Crystal record: InSc3AlN5 (R3m)

InSc3AlN5 was built from YSc3AlN5 (R3m; itself made from ScN by substitution) by replacing Y by In.

Method
We optimised the atoms and lattice with plane-wave PBE in VASP, keeping the symmetry. For comparison we relaxed it with the machine-learned potential MACE-MPA-0.

Computing times, on virtual CPUs of a shared server
Method | k-points | One run
PBE (VASP) | 9×9×9 | 2.6 min on 2 CPUs
MACE-MPA-0 | n/a | under 1 s on 1 CPU
One run is the wall time to compute the 10-atom cell from scratch, at fixed geometry with those k-points, plus any analysis of its bands, orbitals and charges, which differs between methods.

In PBE, the valence edge lies off the points of symmetry and was only roughly located, which at times puts the hole mass 10% or more off.

Properties
Band gap (eV): PBE gives 0.90
Formation energy (eV/atom): PBE gives −1.251, MACE-MPA-0 gives −1.314
Volume per atom (Å³): PBE gives 11.23, MACE-MPA-0 gives 11.20
Bulk modulus (GPa): MACE-MPA-0 gives 200
Harmonic-mean electron mass (m_e): PBE gives 0.476
Harmonic-mean hole mass (m_e): PBE gives 0.61

In PBE the gap is indirect; the valence edge is mainly N p; the conduction edge is mainly Sc d.

Stability
At 0 K, MACE-MPA-0 finds no imaginary vibration in a supercell of 40 atoms.

Structure
Trigonal, R3m (No. 160, hexagonal axes), with a = 3.178 Å, c = 38.508 Å
N 3a (0, 0, 0.2959), 3a (0, 0, 0.8957), 3a (0, 0, 0.5037), 3a (0, 0, 0.1025), 3a (0, 0, 0.7022)
Al 3a (0, 0, 0.1997)
Sc 3a (0, 0, 0.5964), 3a (0, 0, 0.8032), 3a (0, 0, 0.4017)
In 3a (0, 0, 0.9991)

Sc has 6 N at 2.23 to 2.26 Å; Al has 6 N at 2.15 to 2.16 Å; In has 6 N at 2.31 Å.